Relaxed structures: Na2SeO

In Na2SeO at 5 GPa, every Se atom was replaced by S or Te. Each began in the structure of Na2SeO, and the atoms and the lattice relaxed at 5 GPa within its symmetry.

Na2SO (P-6m2), at 5 GPa, relaxed in PBE (GPAW):
{"group": "P-6m2", "cell": {"a": 4.037, "c": 8.952}, "sites": [["Na", "1b", 0, 0, 0.5], ["Na", "1e", "2/3", "1/3", 0], ["Na", "2h", "1/3", "2/3", 0.2165], ["O", "2g", 0, 0, 0.0864], ["S", "2i", "2/3", "1/3", 0.3783]]}

Na2TeO (P-6m2), at 5 GPa, relaxed in PBE (GPAW):
{"group": "P-6m2", "cell": {"a": 3.617, "c": 13.134}, "sites": [["Na", "1b", 0, 0, 0.5], ["Na", "1e", "2/3", "1/3", 0], ["Na", "2h", "1/3", "2/3", 0.1554], ["O", "2g", 0, 0, 0.0595], ["Te", "2i", "2/3", "1/3", 0.3272]]}
